Relaxed structures: AgNO3

In AgNO3, every Ag atom was replaced by Li, Na or Cu. Each began in the structure of AgNO3, and the atoms and the lattice relaxed within its symmetry.

AgNO3 (R-3c), relaxed in HSE06:
{"group": "R-3c", "cell": {"a": 5.224, "c": 17.702}, "sites": [["Ag", "6b", 0, 0, 0], ["N", "6a", 0, 0, 0.25], ["O", "18e", 0, 0.238, 0.75]]}

AgNO3 (R-3c), relaxed in PBEsol:
{"group": "R-3c", "cell": {"a": 5.096, "c": 17.093}, "sites": [["Ag", "6b", 0, 0, 0], ["N", "6a", 0, 0, 0.25], ["O", "18e", 0, 0.2475, 0.25]]}

LiNO3 (R-3c), relaxed in HSE06:
{"group": "R-3c", "cell": {"a": 4.695, "c": 15.28}, "sites": [["Li", "6b", 0, 0, 0], ["N", "6a", 0, 0, 0.25], ["O", "18e", 0, 0.264, 0.75]]}

LiNO3 (R-3c), relaxed in PBEsol:
{"group": "R-3c", "cell": {"a": 4.692, "c": 14.956}, "sites": [["Li", "6b", 0, 0, 0], ["N", "6a", 0, 0, 0.25], ["O", "18e", 0, 0.2672, 0.75]]}

NaNO3 (R-3c), relaxed in HSE06:
{"group": "R-3c", "cell": {"a": 5.099, "c": 16.923}, "sites": [["N", "6a", 0, 0, 0.25], ["Na", "6b", 0, 0, 0], ["O", "18e", 0, 0.2433, 0.25]]}

NaNO3 (R-3c), held on the lattice of AgNO3, relaxed in HSE06:
{"group": "R-3c", "cell": {"a": 5.224, "c": 17.703}, "sites": [["N", "6a", 0, 0, 0.25], ["Na", "6b", 0, 0, 0], ["O", "18e", 0, 0.2379, 0.25]]}

NaNO3 (R-3c), held on the lattice of AgNO3, relaxed in PBEsol:
{"group": "R-3c", "cell": {"a": 5.096, "c": 17.094}, "sites": [["N", "6a", 0, 0, 0.25], ["Na", "6b", 0, 0, 0], ["O", "18e", 0, 0.2463, 0.75]]}

NaNO3 (R-3c), held on the lattice of AgNO3, relaxed in r2SCAN:
{"group": "R-3c", "cell": {"a": 5.157, "c": 17.038}, "sites": [["N", "6a", 0, 0, 0.25], ["Na", "6b", 0, 0, 0], ["O", "18e", 0, 0.243, 0.75]]}
